Computed properties of NbCdBr4 (C2/m)

This crystal was derived from VCdI4 (C2/m) by replacing V by Nb, then replacing I by Br.

How was it computed?
The geometry is from r2SCAN+D3(BJ) (our DFT code, 500 eV cutoff) under symmetry constraints. Values from the hybrid HSE06+D3(BJ) (our DFT code) and rVV10 (our DFT code) follow a separate relaxation.

Computing times, on virtual CPUs of a shared AMD EPYC server
Method | k-points | One run
r2SCAN+D3(BJ) (our DFT code) | 10×6×10 | 2.1 min on 1 CPU
r2SCAN+D3(BJ) (VASP) | 10×6×10 | not given
rVV10 (our DFT code) | 10×6×10 | 89 s on 1 CPU
LAK (VASP) | 10×6×10 | not given
HISS+SOC (our DFT code) | 8×5×8 | 7.1 min on 16 CPUs
HSE06+D3(BJ) (our DFT code) | 8×5×8 | 57 s on 6 CPUs
PBEsol+DMFT (w2dynamics) | 10×10×6 | not given
One run is the wall time to compute the 6-atom cell from scratch, at fixed geometry with those k-points, plus any analysis of its bands, orbitals and charges, which differs between methods. DMFT's k-points and times are for primitive cells, which can have fewer atoms, and one run covers its bands and all the iterations of its loop.

A machine-learned potential finds that this structure, once disturbed, distorts and gains at least 67 meV per atom. The formation energy's elemental references include the Br2 molecule. HSE06+D3(BJ) (our DFT code): In tests on layered crystals, this functional made a layer's own lattice about 1% too small, and put the layers about 3% too close. HSE06+D3(BJ) tends to make a metal's bands too wide and its moments too large, so a GGA is often nearer to measurement. The density of states is a broadened average over interpolated bands, and can be 20% or more from the value at the Fermi level itself.

Where are the atoms?
The crystal is monoclinic, C2/m (No. 12), with a = 13.728 Å, b = 3.520 Å, c = 7.495 Å, β = 116.2°. Its sites are Nb 2d (0, 1/2, 1/2); Cd 2a (0, 0, 0); Br 4i (0.1259, 0, 0.774), 4i (0.6239, 0, 0.323).

What is known of its stability?
At 0 K, r2SCAN+D3(BJ) finds no imaginary vibration at the zone centre.

What does the calculation predict?
Property | r2SCAN+D3(BJ) | HSE06+D3(BJ) | rVV10
Formation energy (eV/atom) | −0.950 | −0.848 | −0.927
Volume per atom (Å³) | 27.09 | 25.54 | 28.83
Bulk modulus (GPa) | n/a | n/a | 14
Density of states at E_F (states/eV per atom) | 0.59 | 0.52 | 0.47
Shear modulus (GPa) | n/a | n/a | 9
Highest phonon at Γ (cm⁻¹) | 246 | 264 | 237

It has no band gap in r2SCAN+D3(BJ), and the states at the Fermi level are mainly Nb d. It has none in HISS+SOC or HSE06+D3(BJ) either. The hybrid HISS+SOC in our DFT code disagrees on the density of states at E_F, giving 0.12 states/eV per atom. Dynamical mean-field theory (PBEsol+DMFT in w2dynamics; U = 3.1 eV and J = 0.48 eV on Nb d; a static U of 3 eV on Br p) describes the paramagnet at 600 K. Such results depend on U and J, and some true Mott insulators stay metals. The paramagnet is a bad metal, in which d electrons of Nb scatter too strongly to form quasiparticles, so it has no mass enhancement. It has unscreened d moments of up to 2.0 μB.